Relaxed structures: Na2TaBiO6

Hydrostatic pressure was applied to Na2TaBiO6. The atoms and the lattice relaxed at each pressure.

Na2TaBiO6 (R3), at 2 GPa, relaxed in PBEsol (our DFT code):
{"group": "R3", "cell": {"a": 5.56, "c": 13.748}, "sites": [["Bi", "3a", 0, 0, 0.7376], ["Na", "3a", 0, 0, 0.4926], ["Na", "3a", 0, 0, 0.9962], ["O", "9b", 0.0078, 0.4178, 0.9828], ["O", "9b", 0.0863, 0.7391, 0.8203], ["Ta", "3a", 0, 0, 0.2375]]}

Na2TaBiO6 (R3), at 4 GPa, relaxed in r2SCAN (our DFT code):
{"group": "R3", "cell": {"a": 5.525, "c": 13.674}, "sites": [["Bi", "3a", 0, 0, 0.7377], ["Na", "3a", 0, 0, 0.4965], ["Na", "3a", 0, 0, 0.9992], ["O", "9b", 0.0054, 0.4149, 0.9818], ["O", "9b", 0.0843, 0.7368, 0.8188], ["Ta", "3a", 0, 0, 0.2377]]}

Na2TaBiO6 (R3), at 4 GPa, relaxed in PBEsol (our DFT code):
{"group": "R3", "cell": {"a": 5.536, "c": 13.671}, "sites": [["Bi", "3a", 0, 0, 0.7376], ["Na", "3a", 0, 0, 0.4926], ["Na", "3a", 0, 0, 0.9965], ["O", "9b", 0.0075, 0.4154, 0.9828], ["O", "9b", 0.0841, 0.7369, 0.8201], ["Ta", "3a", 0, 0, 0.2376]]}

Na2TaBiO6 (R3), at 8 GPa, relaxed in r2SCAN (our DFT code):
{"group": "R3", "cell": {"a": 5.485, "c": 13.544}, "sites": [["Bi", "3a", 0, 0, 0.7379], ["Na", "3a", 0, 0, 0.0002], ["Na", "3a", 0, 0, 0.4975], ["O", "9b", 0.0045, 0.4105, 0.9816], ["O", "9b", 0.0807, 0.7326, 0.8183], ["Ta", "3a", 0, 0, 0.2379]]}

Na2TaBiO6 (R3), at 8 GPa, relaxed in PBEsol (VASP):
{"group": "R3", "cell": {"a": 5.502, "c": 13.54}, "sites": [["Bi", "3a", 0, 0, 0.7378], ["Na", "3a", 0, 0, 0.494], ["Na", "3a", 0, 0, 0.998], ["O", "9b", 0.0063, 0.4106, 0.9824], ["O", "9b", 0.0803, 0.7323, 0.8194], ["Ta", "3a", 0, 0, 0.2378]]}
